Relaxed structures: Sn2HfSiO6

One point defect at a time was put into Sn2HfSiO6: Hf-on-Si antisite; Hf vacancy; Sn interstitial. The perfect cell has 40 atoms. Its lattice was held, and the atoms relaxed.

Sn2HfSiO6 (R3), relaxed in rVV10 (our DFT code):
{"group": "R3", "cell": {"a": 5.167, "c": 20.31}, "sites": [["Hf", "3a", 0, 0, 0.3329], ["O", "9b", 0.0471, 0.6766, 0.3849], ["O", "9b", 0.0472, 0.3718, 0.2821], ["Si", "3a", 0, 0, 0.6668], ["Sn", "3a", 0, 0, 0.1071], ["Sn", "3a", 0, 0, 0.8922]]}

A neutral Hf-on-Si antisite in Sn2HfSiO6 (R3), 40-atom cell, relaxed in rVV10 (our DFT code):
{"group": "R3", "cell": {"a": 10.333, "c": 20.31}, "sites": [["Hf", "3a", 0, 0, 0.3323], ["Hf", "3a", 0, 0, 0.6667], ["Hf", "9b", 0.0112, 0.5061, 0.6673], ["O", "9b", 0.0199, 0.3336, 0.7162], ["O", "9b", 0.0206, 0.6864, 0.6169], ["O", "9b", 0.0263, 0.1845, 0.6139], ["O", "9b", 0.0268, 0.842, 0.7191], ["O", "9b", 0.1684, 0.691, 0.7189], ["O", "9b", 0.1685, 0.4784, 0.6151], ["O", "9b", 0.1704, 0.1587, 0.3914], ["O", "9b", 0.1728, 0.0145, 0.2742], ["Si", "9b", 0.0016, 0.5006, 0.3334], ["Sn", "3a", 0, 0, 0.1103], ["Sn", "3a", 0, 0, 0.8913], ["Sn", "9b", 0.17, 0.343, 0.2234], ["Sn", "9b", 0.1708, 0.8272, 0.4434]]}

A neutral Hf-on-Si antisite in Sn2HfSiO6 (R3), 40-atom cell, relaxed in r2SCAN+rVV10 (VASP):
{"group": "R3", "cell": {"a": 10.119, "c": 20.35}, "sites": [["Hf", "3a", 0, 0, 0.3315], ["Hf", "3a", 0, 0, 0.6676], ["Hf", "9b", 0.0117, 0.5062, 0.6674], ["O", "9b", 0.0005, 0.648, 0.2844], ["O", "9b", 0.0013, 0.3527, 0.3821], ["O", "9b", 0.0248, 0.1838, 0.6151], ["O", "9b", 0.025, 0.8401, 0.7185], ["O", "9b", 0.1699, 0.1605, 0.3896], ["O", "9b", 0.17, 0.4799, 0.6159], ["O", "9b", 0.1701, 0.6909, 0.7182], ["O", "9b", 0.1722, 0.4933, 0.942], ["Si", "9b", 0.0018, 0.5009, 0.3333], ["Sn", "3a", 0, 0, 0.1095], ["Sn", "3a", 0, 0, 0.8918], ["Sn", "9b", 0.1704, 0.8279, 0.4425], ["Sn", "9b", 0.1708, 0.3441, 0.2244]]}

A neutral Hf vacancy in Sn2HfSiO6 (R3), 40-atom cell, spin-polarized, relaxed in rVV10 (our DFT code):
{"group": "R3", "cell": {"a": 10.333, "c": 20.31}, "sites": [["Hf", "9b", 0.0019, 0.5005, 0.666], ["O", "9b", 0.022, 0.6841, 0.6145], ["O", "9b", 0.0231, 0.3393, 0.7198], ["O", "9b", 0.0251, 0.8393, 0.7178], ["O", "9b", 0.027, 0.1859, 0.6177], ["O", "9b", 0.1477, 0.1444, 0.3836], ["O", "9b", 0.1485, 0.0023, 0.2816], ["O", "9b", 0.1617, 0.6861, 0.7174], ["O", "9b", 0.1619, 0.4759, 0.6151], ["Si", "3a", 0, 0, 0.3319], ["Si", "9b", 0.012, 0.5071, 0.3341], ["Sn", "3a", 0, 0, 0.1063], ["Sn", "3a", 0, 0, 0.8945], ["Sn", "9b", 0.1701, 0.8245, 0.4328], ["Sn", "9b", 0.1739, 0.353, 0.2328]]}

A neutral Sn interstitial in Sn2HfSiO6 (R3), 40-atom cell, spin-polarized, relaxed in rVV10 (our DFT code):
{"group": "R3", "cell": {"a": 10.333, "c": 20.31}, "sites": [["Hf", "3a", 0, 0, 0.6631], ["Hf", "9b", 0.1644, 0.8308, 0.0023], ["O", "9b", 0.0005, 0.8574, 0.3841], ["O", "9b", 0.0195, 0.1879, 0.6159], ["O", "9b", 0.0229, 0.3393, 0.7195], ["O", "9b", 0.0244, 0.6873, 0.6162], ["O", "9b", 0.0284, 0.8449, 0.718], ["O", "9b", 0.151, 0.0111, 0.2801], ["O", "9b", 0.1614, 0.6873, 0.7196], ["O", "9b", 0.1616, 0.4784, 0.6175], ["Si", "3a", 0, 0, 0.3264], ["Si", "9b", 0.1649, 0.3341, 0.6676], ["Sn", "3a", 0, 0, 0.1101], ["Sn", "3a", 0, 0, 0.4784], ["Sn", "3a", 0, 0, 0.8929], ["Sn", "9b", 0.0032, 0.5051, 0.8909], ["Sn", "9b", 0.1719, 0.3592, 0.4464]]}

A neutral Sn interstitial in Sn2HfSiO6 (R3), 40-atom cell, spin-polarized, relaxed in r2SCAN+rVV10 (VASP) (doubtful):
{"group": "R3", "cell": {"a": 10.119, "c": 20.35}, "sites": [["Hf", "3a", 0, 0, 0.6628], ["Hf", "9b", 0.1642, 0.8305, 0.0025], ["O", "9b", 0.0026, 0.8569, 0.3843], ["O", "9b", 0.0174, 0.1879, 0.6163], ["O", "9b", 0.0209, 0.3378, 0.7185], ["O", "9b", 0.0231, 0.6871, 0.6168], ["O", "9b", 0.0267, 0.8433, 0.7165], ["O", "9b", 0.151, 0.0091, 0.2822], ["O", "9b", 0.1623, 0.4801, 0.6181], ["O", "9b", 0.1636, 0.6877, 0.7184], ["Si", "3a", 0, 0, 0.3285], ["Si", "9b", 0.1644, 0.334, 0.6671], ["Sn", "3a", 0, 0, 0.109], ["Sn", "3a", 0, 0, 0.4817], ["Sn", "3a", 0, 0, 0.8945], ["Sn", "9b", 0.0044, 0.5055, 0.8917], ["Sn", "9b", 0.1718, 0.3548, 0.4438]]}
